Relaxed structures: RuFeRhGa

Films of RuFeRhGa with (110) faces were cut to different thicknesses. Each has the bulk's composition, and bare surfaces. The in-plane lattice was held at the bulk's, and all atoms relaxed.

RuFeRhGa (F-43m), spin-polarized, relaxed in r2SCAN:
{"group": "F-43m", "cell": {"a": 5.971}, "sites": [["Fe", "4a", 0, 0, 0], ["Ga", "4b", 0, 0, 0.5], ["Rh", "4d", 0.25, 0.25, 0.75], ["Ru", "4c", 0.25, 0.25, 0.25]]}

The (110) surface of RuFeRhGa (F-43m), 4.2 Å film, spin-polarized, relaxed in PBEsol:
8
Lattice="5.9377 0 0 0 4.1986 0 0 0 15.0993" pbc="T T F"
Ga 5.907 2.099 6.308
Rh 1.524 0 6.577
Fe 3.004 2.099 6.57
Ru 4.41 0 6.661
Ru 1.441 2.099 8.439
Fe 0.035 0 8.529
Rh 4.493 2.099 8.522
Ga 2.938 0 8.791

The (110) surface of RuFeRhGa (F-43m), 4.2 Å film, spin-polarized, relaxed in r2SCAN (doubtful):
8
Lattice="5.9706 0 0 0 4.2219 0 0 0 15.0993" pbc="T T F"
Ga 5.945 2.111 6.39
Rh 1.47 0 6.549
Fe 3.019 2.111 6.522
Ru 4.493 0 6.606
Ru 1.507 2.111 8.494
Rh 4.456 2.111 8.55
Fe 0.034 0 8.578
Ga 2.959 0 8.709

The (110) surface of RuFeRhGa (F-43m), 6.3 Å film, spin-polarized, relaxed in PBEsol:
12
Lattice="5.9377 0 0 0 4.1986 0 0 0 17.1985" pbc="T T F"
Ga 0.002 2.099 6.356
Fe 2.984 2.099 6.541
Rh 1.483 0 6.61
Ru 4.453 0 6.608
Ga 2.969 0 8.599
Fe 5.921 0 8.599
Ru 1.451 2.099 8.599
Rh 4.472 2.099 8.599
Rh 1.483 0 10.589
Ru 4.453 0 10.59
Fe 2.984 2.099 10.657
Ga 0.002 2.099 10.842

The (110) surface of RuFeRhGa (F-43m), 8.4 Å film, spin-polarized, relaxed in PBEsol:
16
Lattice="5.9377 0 0 0 4.1986 0 0 0 19.2978" pbc="T T F"
Ga 0 2.099 6.354
Fe 2.99 2.099 6.516
Rh 1.491 0 6.613
Ru 4.449 0 6.624
Ga 2.968 0 8.642
Fe 5.926 0 8.594
Ru 1.477 2.099 8.574
Rh 4.45 2.099 8.602
Rh 1.481 0 10.695
Ru 4.446 0 10.724
Fe 2.957 2.099 10.703
Ga 5.937 2.099 10.655
Ru 1.48 2.099 12.673
Rh 4.46 2.099 12.685
Fe 0.022 0 12.782
Ga 2.968 0 12.944
